Relaxed structures: PdAl

In PdAl, one Pd atom in 32 was replaced by Mn, Cd or Sn. All runs used one cell of 64 atoms, in which the atoms and the lattice relaxed.

Mn substituting for Pd in PdAl (P213), 1 in 32, spin-polarized, relaxed in r2SCAN:
{"group": "R3", "cell": {"a": 13.758, "c": 16.904}, "sites": [["Al", "3a", 0, 0, 0.2053], ["Al", "3a", 0, 0, 0.7023], ["Al", "9b", 0.0005, 0.5016, 0.203], ["Al", "9b", 0.001, 0.4997, 0.7031], ["Al", "9b", 0.0185, 0.6347, 0.432], ["Al", "9b", 0.0202, 0.1382, 0.9276], ["Al", "9b", 0.0206, 0.6355, 0.9323], ["Al", "9b", 0.0207, 0.135, 0.4328], ["Al", "9b", 0.031, 0.218, 0.7649], ["Al", "9b", 0.0319, 0.2186, 0.2663], ["Al", "9b", 0.183, 0.4625, 0.7683], ["Al", "9b", 0.1875, 0.4687, 0.2661], ["Mn", "3a", 0, 0, 0.0503], ["Pd", "3a", 0, 0, 0.5513], ["Pd", "9b", 0.0004, 0.5008, 0.0513], ["Pd", "9b", 0.0489, 0.3479, 0.6496], ["Pd", "9b", 0.0494, 0.8524, 0.1481], ["Pd", "9b", 0.0495, 0.3504, 0.1505], ["Pd", "9b", 0.0496, 0.8475, 0.6496], ["Pd", "9b", 0.1334, 0.1178, 0.317], ["Pd", "9b", 0.1337, 0.1182, 0.815], ["Pd", "9b", 0.1513, 0.7019, 0.1499], ["Pd", "9b", 0.1573, 0.701, 0.6511], ["Pd", "9b", 0.1658, 0.8322, 0.885]]}

Mn substituting for Pd in PdAl (P213), 1 in 32, spin-polarized, relaxed in PBEsol:
{"group": "R3", "cell": {"a": 13.715, "c": 16.821}, "sites": [["Al", "3a", 0, 0, 0.2029], ["Al", "3a", 0, 0, 0.7025], ["Al", "9b", 0.0002, 0.5011, 0.2031], ["Al", "9b", 0.0006, 0.4995, 0.7028], ["Al", "9b", 0.0194, 0.6349, 0.4323], ["Al", "9b", 0.0204, 0.1351, 0.9303], ["Al", "9b", 0.0208, 0.6358, 0.9322], ["Al", "9b", 0.0209, 0.1352, 0.4326], ["Al", "9b", 0.0312, 0.2183, 0.7653], ["Al", "9b", 0.0318, 0.2188, 0.266], ["Al", "9b", 0.185, 0.4661, 0.7675], ["Al", "9b", 0.1874, 0.4687, 0.266], ["Mn", "3a", 0, 0, 0.0515], ["Pd", "3a", 0, 0, 0.5512], ["Pd", "9b", 0.0002, 0.5006, 0.0513], ["Pd", "9b", 0.0004, 0.5005, 0.5515], ["Pd", "9b", 0.0492, 0.3481, 0.6495], ["Pd", "9b", 0.0492, 0.3497, 0.1501], ["Pd", "9b", 0.0494, 0.8507, 0.1482], ["Pd", "9b", 0.0494, 0.8475, 0.6495], ["Pd", "9b", 0.133, 0.1175, 0.3164], ["Pd", "9b", 0.1332, 0.1179, 0.8154], ["Pd", "9b", 0.1516, 0.7018, 0.1495], ["Pd", "9b", 0.1556, 0.7012, 0.6512]]}

Mn substituting for Pd in PdAl (P213), 1 in 32, spin-polarized, relaxed in r2SCAN+rVV10:
{"group": "R3", "cell": {"a": 13.722, "c": 16.857}, "sites": [["Al", "3a", 0, 0, 0.2052], ["Al", "3a", 0, 0, 0.7023], ["Al", "9b", 0.0005, 0.5016, 0.203], ["Al", "9b", 0.001, 0.4996, 0.703], ["Al", "9b", 0.0185, 0.6347, 0.4321], ["Al", "9b", 0.0202, 0.138, 0.9278], ["Al", "9b", 0.0206, 0.6355, 0.9323], ["Al", "9b", 0.0207, 0.135, 0.4328], ["Al", "9b", 0.0311, 0.218, 0.765], ["Al", "9b", 0.0319, 0.2186, 0.2662], ["Al", "9b", 0.1831, 0.4627, 0.7682], ["Al", "9b", 0.1875, 0.4687, 0.2662], ["Mn", "3a", 0, 0, 0.0504], ["Pd", "3a", 0, 0, 0.5512], ["Pd", "9b", 0.0004, 0.5008, 0.0512], ["Pd", "9b", 0.0489, 0.348, 0.6496], ["Pd", "9b", 0.0495, 0.8523, 0.1481], ["Pd", "9b", 0.0495, 0.3504, 0.1505], ["Pd", "9b", 0.0496, 0.8476, 0.6496], ["Pd", "9b", 0.1334, 0.1177, 0.317], ["Pd", "9b", 0.1337, 0.1182, 0.8151], ["Pd", "9b", 0.1513, 0.7018, 0.1499], ["Pd", "9b", 0.157, 0.7009, 0.6511], ["Pd", "9b", 0.1658, 0.8322, 0.8849]]}

Mn substituting for Pd in PdAl (P213), 1 in 32, spin-polarized, relaxed in HSE06:
{"group": "R3", "cell": {"a": 13.761, "c": 16.923}, "sites": [["Al", "3a", 0, 0, 0.2072], ["Al", "3a", 0, 0, 0.7027], ["Al", "9b", 0.0008, 0.502, 0.2035], ["Al", "9b", 0.0013, 0.4998, 0.7038], ["Al", "9b", 0.0187, 0.6351, 0.4318], ["Al", "9b", 0.0207, 0.1403, 0.9259], ["Al", "9b", 0.0211, 0.1351, 0.4328], ["Al", "9b", 0.0211, 0.6354, 0.9322], ["Al", "9b", 0.0306, 0.2179, 0.7643], ["Al", "9b", 0.0314, 0.2186, 0.2662], ["Al", "9b", 0.1821, 0.4604, 0.7687], ["Al", "9b", 0.1881, 0.4691, 0.2659], ["Mn", "3a", 0, 0, 0.05], ["Pd", "3a", 0, 0, 0.552], ["Pd", "9b", 0.0005, 0.5008, 0.0519], ["Pd", "9b", 0.0482, 0.3469, 0.6494], ["Pd", "9b", 0.049, 0.8522, 0.148], ["Pd", "9b", 0.049, 0.8464, 0.6494], ["Pd", "9b", 0.0491, 0.3499, 0.1506], ["Pd", "9b", 0.1331, 0.1185, 0.3172], ["Pd", "9b", 0.1337, 0.1188, 0.8147], ["Pd", "9b", 0.152, 0.7021, 0.1499], ["Pd", "9b", 0.1591, 0.7015, 0.6508], ["Pd", "9b", 0.1655, 0.8315, 0.8858]]}

Cd substituting for Pd in PdAl (P213), 1 in 32, relaxed in r2SCAN:
{"group": "R3", "cell": {"a": 13.778, "c": 16.935}, "sites": [["Al", "3a", 0, 0, 0.209], ["Al", "3a", 0, 0, 0.7023], ["Al", "9b", 0.0008, 0.4998, 0.7036], ["Al", "9b", 0.001, 0.5018, 0.2028], ["Al", "9b", 0.0186, 0.6353, 0.4318], ["Al", "9b", 0.0197, 0.1411, 0.9249], ["Al", "9b", 0.0202, 0.6349, 0.9326], ["Al", "9b", 0.0204, 0.1349, 0.4331], ["Al", "9b", 0.0306, 0.2174, 0.7643], ["Al", "9b", 0.0314, 0.2181, 0.2664], ["Al", "9b", 0.181, 0.4576, 0.7682], ["Al", "9b", 0.1875, 0.4687, 0.2661], ["Cd", "3a", 0, 0, 0.0499], ["Pd", "3a", 0, 0, 0.5515], ["Pd", "9b", 0.0005, 0.5006, 0.0512], ["Pd", "9b", 0.0487, 0.348, 0.6496], ["Pd", "9b", 0.0493, 0.8478, 0.6497], ["Pd", "9b", 0.0495, 0.8516, 0.1494], ["Pd", "9b", 0.0497, 0.3504, 0.1507], ["Pd", "9b", 0.1336, 0.1184, 0.3179], ["Pd", "9b", 0.1339, 0.1184, 0.8148], ["Pd", "9b", 0.1513, 0.7012, 0.1502], ["Pd", "9b", 0.1558, 0.7008, 0.6498], ["Pd", "9b", 0.1654, 0.8313, 0.8853]]}

Cd substituting for Pd in PdAl (P213), 1 in 32, relaxed in PBEsol:
{"group": "R3", "cell": {"a": 13.74, "c": 16.878}, "sites": [["Al", "3a", 0, 0, 0.2089], ["Al", "3a", 0, 0, 0.7024], ["Al", "9b", 0.0009, 0.4998, 0.7036], ["Al", "9b", 0.0011, 0.5018, 0.2029], ["Al", "9b", 0.0189, 0.6355, 0.4318], ["Al", "9b", 0.0199, 0.1409, 0.9252], ["Al", "9b", 0.0203, 0.6349, 0.9325], ["Al", "9b", 0.0205, 0.135, 0.4331], ["Al", "9b", 0.0305, 0.2175, 0.7643], ["Al", "9b", 0.0313, 0.2182, 0.2663], ["Al", "9b", 0.1812, 0.4582, 0.7681], ["Al", "9b", 0.1876, 0.4688, 0.2661], ["Cd", "3a", 0, 0, 0.0501], ["Pd", "3a", 0, 0, 0.5516], ["Pd", "9b", 0.0005, 0.5006, 0.0513], ["Pd", "9b", 0.0487, 0.3478, 0.6495], ["Pd", "9b", 0.0492, 0.8477, 0.6497], ["Pd", "9b", 0.0493, 0.8512, 0.1494], ["Pd", "9b", 0.0496, 0.3502, 0.1506], ["Pd", "9b", 0.1335, 0.1186, 0.3178], ["Pd", "9b", 0.1339, 0.1185, 0.8148], ["Pd", "9b", 0.1516, 0.7014, 0.1501], ["Pd", "9b", 0.1557, 0.7009, 0.6497], ["Pd", "9b", 0.1654, 0.8313, 0.8853]]}

Cd substituting for Pd in PdAl (P213), 1 in 32, relaxed in r2SCAN+rVV10:
{"group": "R3", "cell": {"a": 13.741, "c": 16.888}, "sites": [["Al", "3a", 0, 0, 0.2088], ["Al", "3a", 0, 0, 0.7023], ["Al", "9b", 0.0008, 0.4998, 0.7035], ["Al", "9b", 0.001, 0.5017, 0.2028], ["Al", "9b", 0.0186, 0.6353, 0.4319], ["Al", "9b", 0.0197, 0.141, 0.9251], ["Al", "9b", 0.0202, 0.6348, 0.9326], ["Al", "9b", 0.0204, 0.1349, 0.4331], ["Al", "9b", 0.0306, 0.2175, 0.7643], ["Al", "9b", 0.0314, 0.2181, 0.2664], ["Al", "9b", 0.1811, 0.4579, 0.7682], ["Al", "9b", 0.1875, 0.4687, 0.2661], ["Cd", "3a", 0, 0, 0.0499], ["Pd", "3a", 0, 0, 0.5514], ["Pd", "9b", 0.0005, 0.5006, 0.0511], ["Pd", "9b", 0.0488, 0.3481, 0.6496], ["Pd", "9b", 0.0494, 0.8479, 0.6497], ["Pd", "9b", 0.0495, 0.8516, 0.1494], ["Pd", "9b", 0.0497, 0.3504, 0.1507], ["Pd", "9b", 0.1336, 0.1184, 0.3179], ["Pd", "9b", 0.1339, 0.1184, 0.8149], ["Pd", "9b", 0.1513, 0.7012, 0.1503], ["Pd", "9b", 0.1556, 0.7007, 0.6498], ["Pd", "9b", 0.1654, 0.8313, 0.8852]]}

Cd substituting for Pd in PdAl (P213), 1 in 32, relaxed in HSE06:
{"group": "R3", "cell": {"a": 13.776, "c": 16.939}, "sites": [["Al", "3a", 0, 0, 0.2099], ["Al", "3a", 0, 0, 0.7027], ["Al", "9b", 0.001, 0.4998, 0.704], ["Al", "9b", 0.0011, 0.5018, 0.2032], ["Al", "9b", 0.0193, 0.6357, 0.4317], ["Al", "9b", 0.0203, 0.1414, 0.9247], ["Al", "9b", 0.0208, 0.6351, 0.9324], ["Al", "9b", 0.0209, 0.1351, 0.433], ["Al", "9b", 0.0301, 0.2174, 0.7639], ["Al", "9b", 0.0311, 0.2184, 0.2662], ["Al", "9b", 0.181, 0.457, 0.7681], ["Al", "9b", 0.1881, 0.469, 0.2658], ["Cd", "3a", 0, 0, 0.0507], ["Pd", "3a", 0, 0, 0.5521], ["Pd", "9b", 0.0005, 0.5006, 0.0518], ["Pd", "9b", 0.0483, 0.3471, 0.6493], ["Pd", "9b", 0.0489, 0.847, 0.6495], ["Pd", "9b", 0.0489, 0.8508, 0.1492], ["Pd", "9b", 0.0493, 0.3497, 0.1505], ["Pd", "9b", 0.1332, 0.1189, 0.3178], ["Pd", "9b", 0.1336, 0.1188, 0.8146], ["Pd", "9b", 0.152, 0.7015, 0.1501], ["Pd", "9b", 0.1568, 0.7013, 0.6497], ["Pd", "9b", 0.1653, 0.8313, 0.8859]]}

Sn substituting for Pd in PdAl (P213), 1 in 32, relaxed in r2SCAN:
{"group": "R3", "cell": {"a": 13.8, "c": 16.953}, "sites": [["Al", "3a", 0, 0, 0.2122], ["Al", "3a", 0, 0, 0.7024], ["Al", "9b", 0.0021, 0.5029, 0.2027], ["Al", "9b", 0.0184, 0.636, 0.4318], ["Al", "9b", 0.0191, 0.1449, 0.9216], ["Al", "9b", 0.02, 0.6341, 0.9327], ["Al", "9b", 0.0207, 0.1348, 0.4336], ["Al", "9b", 0.0293, 0.216, 0.7633], ["Al", "9b", 0.0312, 0.2181, 0.2666], ["Al", "9b", 0.1659, 0.334, 0.0372], ["Al", "9b", 0.1778, 0.4521, 0.7689], ["Al", "9b", 0.1876, 0.4691, 0.2663], ["Pd", "3a", 0, 0, 0.5518], ["Pd", "9b", 0.0007, 0.501, 0.0511], ["Pd", "9b", 0.0489, 0.3482, 0.6496], ["Pd", "9b", 0.0491, 0.8477, 0.6499], ["Pd", "9b", 0.0497, 0.3511, 0.1511], ["Pd", "9b", 0.0499, 0.8528, 0.1489], ["Pd", "9b", 0.1337, 0.1188, 0.3183], ["Pd", "9b", 0.1342, 0.119, 0.815], ["Pd", "9b", 0.1517, 0.7017, 0.1506], ["Pd", "9b", 0.1569, 0.7005, 0.6497], ["Pd", "9b", 0.1646, 0.8296, 0.8856], ["Sn", "3a", 0, 0, 0.0498]]}

Sn substituting for Pd in PdAl (P213), 1 in 32, relaxed in PBEsol:
{"group": "R3", "cell": {"a": 13.761, "c": 16.902}, "sites": [["Al", "3a", 0, 0, 0.2123], ["Al", "3a", 0, 0, 0.7026], ["Al", "9b", 0.0023, 0.503, 0.2028], ["Al", "9b", 0.0186, 0.6361, 0.4317], ["Al", "9b", 0.0193, 0.1444, 0.9219], ["Al", "9b", 0.0201, 0.634, 0.9326], ["Al", "9b", 0.0209, 0.1349, 0.4335], ["Al", "9b", 0.0293, 0.2161, 0.7633], ["Al", "9b", 0.0311, 0.2182, 0.2666], ["Al", "9b", 0.1656, 0.3335, 0.0373], ["Al", "9b", 0.1779, 0.4524, 0.7688], ["Al", "9b", 0.1877, 0.4692, 0.2662], ["Pd", "3a", 0, 0, 0.5518], ["Pd", "9b", 0.0007, 0.5009, 0.0512], ["Pd", "9b", 0.0489, 0.8476, 0.6499], ["Pd", "9b", 0.049, 0.348, 0.6495], ["Pd", "9b", 0.0497, 0.3511, 0.1511], ["Pd", "9b", 0.0498, 0.8525, 0.1489], ["Pd", "9b", 0.1339, 0.119, 0.3183], ["Pd", "9b", 0.1343, 0.1191, 0.815], ["Pd", "9b", 0.1519, 0.7018, 0.1505], ["Pd", "9b", 0.1567, 0.7006, 0.6497], ["Pd", "9b", 0.1645, 0.8296, 0.8856], ["Sn", "3a", 0, 0, 0.0501]]}

Sn substituting for Pd in PdAl (P213), 1 in 32, relaxed in r2SCAN+rVV10:
{"group": "R3", "cell": {"a": 13.763, "c": 16.908}, "sites": [["Al", "3a", 0, 0, 0.2121], ["Al", "3a", 0, 0, 0.7024], ["Al", "9b", 0.0021, 0.5029, 0.2027], ["Al", "9b", 0.0184, 0.636, 0.4318], ["Al", "9b", 0.0191, 0.1447, 0.9218], ["Al", "9b", 0.02, 0.6341, 0.9327], ["Al", "9b", 0.0207, 0.1348, 0.4336], ["Al", "9b", 0.0294, 0.2161, 0.7633], ["Al", "9b", 0.0313, 0.2181, 0.2666], ["Al", "9b", 0.1658, 0.3339, 0.0372], ["Al", "9b", 0.1779, 0.4523, 0.7689], ["Al", "9b", 0.1875, 0.4691, 0.2663], ["Pd", "3a", 0, 0, 0.5517], ["Pd", "9b", 0.0007, 0.5009, 0.0511], ["Pd", "9b", 0.0489, 0.3483, 0.6497], ["Pd", "9b", 0.0491, 0.8478, 0.6499], ["Pd", "9b", 0.0497, 0.3512, 0.1512], ["Pd", "9b", 0.05, 0.8529, 0.1489], ["Pd", "9b", 0.1338, 0.1187, 0.3183], ["Pd", "9b", 0.1343, 0.119, 0.815], ["Pd", "9b", 0.1517, 0.7016, 0.1506], ["Pd", "9b", 0.1567, 0.7004, 0.6497], ["Pd", "9b", 0.1646, 0.8297, 0.8855], ["Sn", "3a", 0, 0, 0.0498]]}

Sn substituting for Pd in PdAl (P213), 1 in 32, relaxed in HSE06:
{"group": "R3", "cell": {"a": 13.797, "c": 16.953}, "sites": [["Al", "3a", 0, 0, 0.2132], ["Al", "3a", 0, 0, 0.7027], ["Al", "9b", 0.0021, 0.5029, 0.2031], ["Al", "9b", 0.0193, 0.6366, 0.4317], ["Al", "9b", 0.0196, 0.1447, 0.9215], ["Al", "9b", 0.0207, 0.6343, 0.9326], ["Al", "9b", 0.0213, 0.1351, 0.4336], ["Al", "9b", 0.0286, 0.2158, 0.7629], ["Al", "9b", 0.0309, 0.2184, 0.2664], ["Al", "9b", 0.1657, 0.3338, 0.0376], ["Al", "9b", 0.1776, 0.4513, 0.7687], ["Al", "9b", 0.1881, 0.4694, 0.266], ["Pd", "3a", 0, 0, 0.5523], ["Pd", "9b", 0.0008, 0.5009, 0.0517], ["Pd", "9b", 0.0486, 0.3475, 0.6494], ["Pd", "9b", 0.0487, 0.8468, 0.6497], ["Pd", "9b", 0.0491, 0.8521, 0.1486], ["Pd", "9b", 0.0493, 0.3504, 0.151], ["Pd", "9b", 0.1334, 0.1193, 0.3182], ["Pd", "9b", 0.1338, 0.1193, 0.8148], ["Pd", "9b", 0.1523, 0.702, 0.1504], ["Pd", "9b", 0.1582, 0.701, 0.6498], ["Pd", "9b", 0.1645, 0.8297, 0.8862], ["Sn", "3a", 0, 0, 0.0508]]}
